Na2GaAlO4 (C2/m)

The starting structure is that of LiAlO2 (R-3m), with Li replaced by Na and half of the Al replaced by Ga in one ordered arrangement.

Structure relaxed by PBEsol in the program VASP. Also run on that structure: the hybrid HSE06@PBE (GPAW). Relaxed separately: the machine-learned potential SevenNet-l3i5 and rSCAN (VASP).

Computing times, on virtual CPUs of a shared server
Method | k-points | One run
PBEsol (VASP) | 9×5×9 | not given
rSCAN (VASP) | 9×5×9 | not given
HSE06@PBE (GPAW) | 5×3×5 | 5.8 min on 2 CPUs
SevenNet-l3i5 | n/a | under 1 s on 1 CPU
One run is the wall time to compute the 8-atom cell from scratch, at fixed geometry with those k-points, plus any analysis of its bands, orbitals and charges, which differs between methods.

The crystal is monoclinic, C2/m (No. 12), with a = 10.784 Å, b = 2.931 Å, c = 5.087 Å, β = 99.1°. Its sites are O 4i (0.0961, 0, 0.874), 4i (0.5979, 0, 0.357); Na 4i (0.2522, 0, 0.250); Al 2b (0, 1/2, 0); Ga 2c (0, 0, 1/2). Na has 6 O at 2.34 to 2.37 Å; Al has 6 O at 1.95 to 1.96 Å; Ga has 6 O at 2.01 to 2.02 Å.

At 0 K, PBEsol finds no imaginary vibration at the zone centre.

Band gap (eV): PBEsol gives 3.77, HSE06@PBE gives 5.54, rSCAN gives 4.71
Formation energy (eV/atom): PBEsol gives −2.266, SevenNet-l3i5 gives −2.167, rSCAN gives −2.469
Volume per atom (Å³): PBEsol gives 9.92, SevenNet-l3i5 gives 10.23, rSCAN gives 9.75
Mean static permittivity: PBEsol gives 9.5
Bulk modulus (GPa): PBEsol gives 134, SevenNet-l3i5 gives 130
Harmonic-mean electron mass (m_e): PBEsol gives 0.343, rSCAN gives 0.371
Mean electronic permittivity: PBEsol gives 3.27
Shear modulus (GPa): PBEsol gives 87, SevenNet-l3i5 gives 77
Debye temperature from elasticity (K): PBEsol gives 687, SevenNet-l3i5 gives 652
Highest TO phonon at Γ (cm⁻¹): PBEsol gives 583, SevenNet-l3i5 gives 575

In PBEsol the gap is indirect; the valence edge is mainly O p.